Relaxed structures: ScInN2

One point defect at a time was put into ScInN2: N vacancy (next to 4 In and 2 Sc); Sc vacancy (site 1 of 2); Sc vacancy (site 2 of 2). The perfect cell has 24 atoms. Its lattice was held, and the atoms relaxed.

ScInN2 (P-1), relaxed in r2SCAN (VASP):
{"group": "P-1", "cell": {"a": 3.248, "b": 5.619, "c": 8.568, "alpha": 108.52, "beta": 100.93, "gamma": 90.0}, "sites": [["In", "1a", 0, 0, 0], ["In", "2i", 0.1673, 0.8295, 0.3345], ["N", "2i", 0.0826, 0.4158, 0.1651], ["N", "2i", 0.2477, 0.2599, 0.4955], ["N", "2i", 0.4159, 0.0844, 0.8319], ["Sc", "1e", 0.5, 0.5, 0], ["Sc", "2i", 0.3337, 0.6693, 0.6676]]}

ScInN2 (started in P-1), relaxed in PBEsol (VASP) (doubtful: it relaxed to a cell whose proportions differ from the given one's by over 8%):
{"group": "C2/m", "cell": {"a": 16.726, "b": 3.231, "c": 5.591, "beta": 108.74}, "sites": [["In", "2a", 0, 0, 0], ["In", "4i", 0.1674, 0, 0.8287], ["N", "4i", 0.0824, 0, 0.4156], ["N", "4i", 0.0842, 0.5, 0.9154], ["N", "4i", 0.2474, 0, 0.2617], ["Sc", "2d", 0, 0.5, 0.5], ["Sc", "4i", 0.1661, 0.5, 0.3306]]}

A neutral N vacancy (next to 4 In and 2 Sc) in ScInN2 (P-1), 24-atom cell, relaxed in r2SCAN (VASP):
23
Lattice="-1.902 -3.2477 5.2871 -1.902 3.2477 5.2871 -6.5684 1.6238 -5.2557" pbc="T T T"
N -6.599 1.611 -1.313
N -3.753 0.012 -1.23
Sc -5.676 -0.01 0.019
Sc -5.683 3.254 0.016
Sc -2.92 1.62 0.11
N -1.879 -0.001 1.328
N -4.7 1.625 1.295
N -7.542 3.247 1.33
N -7.511 0.01 1.379
Sc -9.306 3.25 2.584
In -6.584 -1.619 2.685
In -3.748 -0.064 2.694
In -6.562 1.62 2.69
N -8.49 1.637 3.973
N -2.846 1.625 3.96
N -5.655 -0.01 4.072
In -1.928 -3.193 5.231
In -1.922 -0.042 5.241
Sc -4.72 1.62 5.311
N -6.647 1.618 6.526
N -3.78 0.002 6.617
Sc -2.85 -1.622 7.925
In -5.657 0.047 7.967

A neutral N vacancy (next to 4 In and 2 Sc) in ScInN2 (P-1), 24-atom cell, relaxed in PBEsol (VASP) (doubtful: it relaxed to a cell whose proportions differ from the given one's by over 8%):
23
Lattice="-1.8995 -3.2306 5.2581 -1.8995 3.2306 5.2581 -6.5351 1.6153 -5.2181" pbc="T T T"
N -6.572 1.603 -1.299
N -3.735 0.013 -1.208
Sc -5.656 -0.011 0.021
Sc -5.662 3.238 0.019
Sc -2.912 1.611 0.121
N -1.871 -0.002 1.323
N -4.682 1.617 1.285
N -7.509 3.229 1.327
N -7.482 0.009 1.38
Sc -9.259 3.232 2.572
In -6.557 -1.61 2.68
In -3.736 -0.068 2.681
In -6.533 1.612 2.686
N -2.838 1.616 3.939
N -8.46 1.63 3.959
N -5.633 -0.011 4.065
In -1.927 -3.173 5.2
In -1.921 -0.045 5.21
Sc -4.705 1.611 5.289
N -6.624 1.611 6.481
N -3.77 0.004 6.583
Sc -2.847 -1.613 7.882
In -5.641 0.051 7.925

A neutral Sc vacancy (site 1 of 2) in ScInN2 (P-1), 24-atom cell, spin-polarized, relaxed in r2SCAN (VASP):
23
Lattice="-1.902 -3.2477 5.2871 -1.902 3.2477 5.2871 -6.5684 1.6238 -5.2557" pbc="T T T"
In -4.77 1.617 -2.642
N -3.794 0.095 -1.309
N -6.582 1.613 -1.272
Sc -5.639 -0.021 0.019
Sc -2.791 1.618 0.05
N -7.512 0.026 1.336
N -4.71 1.629 1.272
N -7.566 3.23 1.343
N -4.852 -1.625 1.352
N -1.81 0.105 1.425
In -3.782 -0.01 2.61
Sc -9.331 0.011 2.689
In -6.542 1.626 2.744
N -2.727 1.614 3.845
N -2.842 -1.622 3.962
N -5.699 -0.095 3.988
N -8.461 1.633 4.023
Sc -7.498 0.024 5.335
In -1.981 0.031 5.278
In -1.973 3.213 5.259
N -3.72 -0.1 6.718
In -5.684 0.006 7.906
Sc -2.922 1.622 7.855

A neutral Sc vacancy (site 1 of 2) in ScInN2 (P-1), 24-atom cell, spin-polarized, relaxed in PBEsol (VASP) (doubtful):
23
Lattice="-1.8995 -3.2306 5.2581 -1.8995 3.2306 5.2581 -6.5351 1.6153 -5.2181" pbc="T T T"
In -4.73 1.611 -2.603
N -3.785 0.092 -1.289
N -6.575 1.602 -1.25
Sc -5.599 -0.021 0.015
N -4.686 1.62 1.249
N -4.836 -1.614 1.331
N -7.48 0.033 1.337
N -1.8 0.103 1.418
N -7.534 3.206 1.359
In -3.778 -0.008 2.597
Sc -9.299 0.008 2.689
In -6.507 1.617 2.752
N -2.712 1.609 3.814
N -2.837 -1.615 3.937
N -5.69 -0.094 3.977
N -8.444 1.624 4.016
In -1.977 0.034 5.249
In -1.972 3.191 5.234
Sc -4.681 -1.619 5.296
Sc -7.452 0.029 5.302
N -3.707 -0.102 6.683
Sc -2.918 1.614 7.814
In -5.676 0.004 7.863

A neutral Sc vacancy (site 2 of 2) in ScInN2 (P-1), 24-atom cell, spin-polarized, relaxed in r2SCAN (VASP):
23
Lattice="-1.902 -3.2477 5.2871 -1.902 3.2477 5.2871 -6.5684 1.6238 -5.2557" pbc="T T T"
In -4.737 1.647 -2.601
N -3.747 0.019 -1.269
N -6.532 1.521 -1.2
Sc -5.724 3.244 -0.059
Sc -5.585 0.011 0.039
In 0 0 0
N -1.934 -0.107 1.229
N -7.395 -0.003 1.263
N -4.677 1.638 1.292
N -7.538 3.241 1.358
Sc -0.951 -1.624 2.644
In -3.718 0.028 2.64
In -6.654 1.596 2.678
N -2.835 -1.618 3.96
N -5.695 -0.014 4.027
N -2.978 1.626 4.056
N -8.438 1.731 4.089
In -1.902 0 5.287
Sc -4.787 1.612 5.28
Sc -4.648 -1.621 5.377
N -3.84 0.103 6.518
N -6.626 1.605 6.587
In -5.635 -0.023 7.92

A neutral Sc vacancy (site 2 of 2) in ScInN2 (P-1), 24-atom cell, spin-polarized, relaxed in PBEsol (VASP) (doubtful):
23
Lattice="-1.8995 -3.2306 5.2581 -1.8995 3.2306 5.2581 -6.5351 1.6153 -5.2181" pbc="T T T"
In -4.719 1.641 -2.577
N -3.725 0.02 -1.253
N -6.504 1.512 -1.19
Sc -5.703 3.227 -0.058
Sc -5.573 0.015 0.047
In 0 0 0
N -1.931 -0.109 1.221
N -7.354 -0.002 1.26
N -4.66 1.636 1.272
N -7.505 3.223 1.359
Sc -0.95 -1.615 2.629
In -3.7 0.033 2.623
In -6.635 1.582 2.676
N -2.829 -1.608 3.939
N -5.674 -0.02 4.026
N -2.98 1.617 4.038
N -8.403 1.724 4.077
In -1.899 0 5.258
Sc -4.762 1.601 5.251
Sc -4.631 -1.612 5.356
N -3.83 0.103 6.488
N -6.609 1.595 6.551
In -5.615 -0.026 7.876
